Relaxed structures: Ba4CuZn

In Ba4CuZn, every Cu atom was replaced by Li, Ni or Au. Each began in the structure of Ba4CuZn, and the atoms and the lattice relaxed within its symmetry.

Ba4CuZn (P4/mmm), relaxed in rVV10 (VASP):
{"group": "P4/mmm", "cell": {"a": 4.075, "c": 14.784}, "sites": [["Ba", "2g", 0, 0, 0.3678], ["Ba", "2h", 0.5, 0.5, 0.1258], ["Cu", "1a", 0, 0, 0], ["Zn", "1d", 0.5, 0.5, 0.5]]}

Ba4CuZn (P4/mmm), relaxed in HSE06 (our DFT code):
{"group": "P4/mmm", "cell": {"a": 4.132, "c": 15.271}, "sites": [["Ba", "2g", 0, 0, 0.3716], ["Ba", "2h", 0.5, 0.5, 0.1236], ["Cu", "1a", 0, 0, 0], ["Zn", "1d", 0.5, 0.5, 0.5]]}

Ba4LiZn (P4/mmm), relaxed in r2SCAN (our DFT code):
{"group": "P4/mmm", "cell": {"a": 4.241, "c": 15.694}, "sites": [["Ba", "2g", 0, 0, 0.3801], ["Ba", "2h", 0.5, 0.5, 0.1456], ["Li", "1a", 0, 0, 0], ["Zn", "1d", 0.5, 0.5, 0.5]]}

Ba4LiZn (P4/mmm), relaxed in HSE06 (our DFT code):
{"group": "P4/mmm", "cell": {"a": 4.3, "c": 15.591}, "sites": [["Ba", "2g", 0, 0, 0.3775], ["Ba", "2h", 0.5, 0.5, 0.1451], ["Li", "1a", 0, 0, 0], ["Zn", "1d", 0.5, 0.5, 0.5]]}

Ba4NiZn (P4/mmm), relaxed in PBEsol (our DFT code) (doubtful: two programs disagree under PBEsol):
{"group": "P4/mmm", "cell": {"a": 3.898, "c": 14.573}, "sites": [["Ba", "2g", 0, 0, 0.3689], ["Ba", "2h", 0.5, 0.5, 0.1176], ["Ni", "1a", 0, 0, 0], ["Zn", "1d", 0.5, 0.5, 0.5]]}

Ba4NiZn (P4/mmm), relaxed in optPBE-vdW (VASP):
{"group": "P4/mmm", "cell": {"a": 4.011, "c": 14.877}, "sites": [["Ba", "2g", 0, 0, 0.3675], ["Ba", "2h", 0.5, 0.5, 0.1194], ["Ni", "1a", 0, 0, 0], ["Zn", "1d", 0.5, 0.5, 0.5]]}

Ba4NiZn (P4/mmm), relaxed in HSE06 (our DFT code):
{"group": "P4/mmm", "cell": {"a": 4.02, "c": 15.401}, "sites": [["Ba", "2g", 0, 0, 0.3699], ["Ba", "2h", 0.5, 0.5, 0.1158], ["Ni", "1a", 0, 0, 0], ["Zn", "1d", 0.5, 0.5, 0.5]]}

Ba4AuZn (P4/mmm), relaxed in r2SCAN (our DFT code):
{"group": "P4/mmm", "cell": {"a": 4.098, "c": 15.299}, "sites": [["Au", "1a", 0, 0, 0], ["Ba", "2g", 0, 0, 0.3746], ["Ba", "2h", 0.5, 0.5, 0.1216], ["Zn", "1d", 0.5, 0.5, 0.5]]}

Ba4AuZn (P4/mmm), relaxed in PBEsol (our DFT code):
{"group": "P4/mmm", "cell": {"a": 4.014, "c": 14.706}, "sites": [["Au", "1a", 0, 0, 0], ["Ba", "2g", 0, 0, 0.3724], ["Ba", "2h", 0.5, 0.5, 0.1239], ["Zn", "1d", 0.5, 0.5, 0.5]]}

Ba4AuZn (P4/mmm), relaxed in rVV10 (VASP):
{"group": "P4/mmm", "cell": {"a": 4.113, "c": 14.841}, "sites": [["Au", "1a", 0, 0, 0], ["Ba", "2g", 0, 0, 0.369], ["Ba", "2h", 0.5, 0.5, 0.1272], ["Zn", "1d", 0.5, 0.5, 0.5]]}

Ba4AuZn (P4/mmm), relaxed in optPBE-vdW (VASP):
{"group": "P4/mmm", "cell": {"a": 4.116, "c": 14.984}, "sites": [["Au", "1a", 0, 0, 0], ["Ba", "2g", 0, 0, 0.3701], ["Ba", "2h", 0.5, 0.5, 0.1256], ["Zn", "1d", 0.5, 0.5, 0.5]]}

Ba4AuZn (P4/mmm), relaxed in HSE06 (our DFT code):
{"group": "P4/mmm", "cell": {"a": 4.135, "c": 15.333}, "sites": [["Au", "1a", 0, 0, 0], ["Ba", "2g", 0, 0, 0.3721], ["Ba", "2h", 0.5, 0.5, 0.1224], ["Zn", "1d", 0.5, 0.5, 0.5]]}

Ba4AuZn (P4/mmm), held on the lattice of Ba4CuZn, relaxed in r2SCAN (our DFT code):
{"group": "P4/mmm", "cell": {"a": 4.07, "c": 15.249}, "sites": [["Au", "1a", 0, 0, 0], ["Ba", "2g", 0, 0, 0.3743], ["Ba", "2h", 0.5, 0.5, 0.122], ["Zn", "1d", 0.5, 0.5, 0.5]]}

Ba4AuZn (P4/mmm), held on the lattice of Ba4CuZn, relaxed in PBEsol (our DFT code):
{"group": "P4/mmm", "cell": {"a": 3.977, "c": 14.606}, "sites": [["Au", "1a", 0, 0, 0], ["Ba", "2g", 0, 0, 0.3719], ["Ba", "2h", 0.5, 0.5, 0.1247], ["Zn", "1d", 0.5, 0.5, 0.5]]}

Ba4AuZn (P4/mmm), held on the lattice of Ba4CuZn, relaxed in optPBE-vdW (VASP):
{"group": "P4/mmm", "cell": {"a": 4.089, "c": 14.929}, "sites": [["Au", "1a", 0, 0, 0], ["Ba", "2g", 0, 0, 0.3698], ["Ba", "2h", 0.5, 0.5, 0.1261], ["Zn", "1d", 0.5, 0.5, 0.5]]}

Ba4AuZn (P4/mmm), held on the lattice of Ba4CuZn, relaxed in HSE06 (our DFT code):
{"group": "P4/mmm", "cell": {"a": 4.132, "c": 15.272}, "sites": [["Au", "1a", 0, 0, 0], ["Ba", "2g", 0, 0, 0.372], ["Ba", "2h", 0.5, 0.5, 0.1227], ["Zn", "1d", 0.5, 0.5, 0.5]]}
